Tetragonal PbGeTi2O6 from first principles

PbGeTi2O6 was modelled from PbTiO3 (P4mm) by replacing 50% of the Pb by Ge in an ordered pattern.

PBE: plane-wave DFT (VASP), gave the structure
G0W0@PBE: many-body GW (VASP), at the PBE geometry
PBEsol+U: plane-wave DFT (Quantum ESPRESSO; U = 3 eV on Ti 3d with ortho-atomic projectors), at the PBE geometry

Computing times, on virtual CPUs of a shared server
Method | k-points | One run
PBE (VASP) | 5×5×5 | not given
PBEsol+U (Quantum ESPRESSO) | 5×5×5 | 8.7 min on 1 CPU
r2SCAN (VASP) | 5×5×5 | not given
HSE06 (VASP) | 3×3×3 | not given
G0W0@PBE (VASP) | 2×2×2 | not given
One run is the wall time to compute the 10-atom cell from scratch, at fixed geometry with those k-points, plus any analysis of its bands, orbitals and charges, which differs between methods.

The G0W0@PBE gap is rough, as its k-mesh is coarse. Spin-orbit coupling is left out of the properties listed below, though the crystal holds Pb. A static permittivity above about 25 can be sensitive to the pseudopotential for Ti. Programs then differ by 10 to 40%, and two that agree can share an error. A review of the runs doubts the band gap from HSE06 (VASP), as the step to a band edge, which was taken from another method's bands, may not hold here.

The crystal is tetragonal (I4mm). Its primitive cell in POSCAR format:
PbGeTi2O6
1.0
-3.7883 3.7883 0
-3.7883 -3.7883 0
3.7883 0 4.866
O Ti Ge Pb
6 2 1 1
Direct
0.4803 0.9935 0.4738
0.9935 0.4803 0.4738
0.9935 0.9935 0.4738
0.4803 0.4803 0.4738
0.4762 0.9762 0.9525
0.9762 0.4762 0.9525
0.2995 0.7995 0.599
0.7995 0.2995 0.599
0.124 0.124 0.2481
0.567 0.567 0.1341

At 0 K, PBE finds it unstable against strain, though local-orbital vdW-DF in the program SIESTA finds no imaginary vibration at the zone centre.

Property | Method and value
Band gap (eV) | PBE gives 1.70, G0W0@PBE gives 2.80, PBEsol+U gives 2.07
Formation energy (eV/atom) | PBE gives −2.293
Volume per atom (Å³) | PBE gives 13.97
Mean static permittivity | PBE gives 47.9

In PBE the gap is indirect; the valence edge is mainly O p and Ge s; the conduction edge is mainly Ti d. LDA in the program GPAW disagrees on the volume per atom, giving 12.18 Å³.